Relaxed structures: Nb3Te4

Biaxial strain was applied to Nb3Te4 in the (0001) plane. Positive strain is tensile. The atoms and the rest of the lattice relaxed, so that the only stress is the imposed one.

Nb3Te4 (P63/m), +0.5% biaxial strain in the (0001) plane, relaxed in PBE (GPAW):
{"group": "P6_3/m", "cell": {"a": 10.845, "c": 3.622}, "sites": [["Nb", "6h", 0.1022, 0.6132, 0.75], ["Te", "2c", "1/3", "2/3", 0.25], ["Te", "6h", 0.0671, 0.3406, 0.75]]}

Nb3Te4 (P63/m), +1% biaxial strain in the (0001) plane, relaxed in PBE (GPAW):
{"group": "P6_3/m", "cell": {"a": 10.899, "c": 3.609}, "sites": [["Nb", "6h", 0.1018, 0.6127, 0.75], ["Te", "2c", "1/3", "2/3", 0.25], ["Te", "6h", 0.0679, 0.342, 0.75]]}

Nb3Te4 (P63/m), +1.5% biaxial strain in the (0001) plane, relaxed in PBE (GPAW):
{"group": "P6_3/m", "cell": {"a": 10.953, "c": 3.597}, "sites": [["Nb", "6h", 0.1014, 0.6123, 0.75], ["Te", "2c", "1/3", "2/3", 0.25], ["Te", "6h", 0.0685, 0.3433, 0.75]]}

Nb3Te4 (P63/m), +1.5% biaxial strain in the (0001) plane, other dimensions held, relaxed in PBE (GPAW):
{"group": "P6_3/m", "cell": {"a": 10.953, "c": 3.636}, "sites": [["Nb", "6h", 0.1016, 0.6127, 0.75], ["Te", "2c", "1/3", "2/3", 0.25], ["Te", "6h", 0.0675, 0.3433, 0.75]]}
